Trigonal WCrRu2N4 from first principles

WCrRu2N4 was derived from WMoRu2N4 (P3m1; itself made from MoN by substitution) by replacing Mo by Cr.

r2SCAN: meta-GGA DFT (VASP), gave the structure
PBEsol: plane-wave DFT (VASP), relaxed for itself
SevenNet-l3i5: machine-learned potential, relaxed for itself

Computing times, on virtual CPUs of a shared Intel Xeon server
Method | k-points | One run
r2SCAN (VASP) | 14×14×3 | not given
r2SCAN (GPAW) | 14×14×3 | 7.4 min on 8 CPUs
PBEsol (VASP) | 14×14×3 | not given
r2SCAN+rVV10 (VASP) | 14×14×3 | not given
SevenNet-l3i5 | n/a | under 1 s on 1 CPU
One run is the wall time to compute the 8-atom cell from scratch, at fixed geometry with those k-points, plus any analysis of its bands, orbitals and charges, which differs between methods.

A machine-learned potential finds that this structure, once disturbed, distorts and gains at least 116 meV per atom. r2SCAN tends to overstate a metal's moments. The density of states is a broadened average over interpolated bands, and can be 20% or more from the value at the Fermi level itself. Bulk WCrRu2N4 was computed with parallel spins. At its relaxed geometry under PBEsol, the lower of two antiparallel starts ends about 15 meV per magnetic atom lower, so the moment, gap and stability given are not the ground state's. That test may not hold for r2SCAN, which finds much larger moments.

The crystal is trigonal (P3m1). Its primitive cell in JSON:
{"lattice_angstrom": [[2.8953, 0.0, 0.0], [-1.4476, 2.5074, 0.0], [0.0, 0.0, 11.0285]], "species": ["N", "N", "N", "N", "Cr", "Ru", "Ru", "W"], "fractional": [[0.3333, 0.6667, 0.3741], [0.6667, 0.3333, 0.592], [0.6667, 0.3333, 0.886], [0.3333, 0.6667, 0.1411], [0.0, 0.0, 0.5101], [0.0, 0.0, 0.7512], [0.0, 0.0, 0.9898], [0.0, 0.0, 0.2558]]}

Property | Method and value
Formation energy (eV/atom) | PBEsol gives −0.073, SevenNet-l3i5 gives 0.041
Spin moment per atom (μB) | PBEsol gives 0.22
Volume per atom (Å³) | PBEsol gives 9.63, SevenNet-l3i5 gives 10.52
Density of states at E_F (states/eV per atom) | PBEsol gives 0.70

At 0 K, SevenNet-l3i5 finds it unstable, with imaginary vibration at the zone centre (down to 107i cm⁻¹).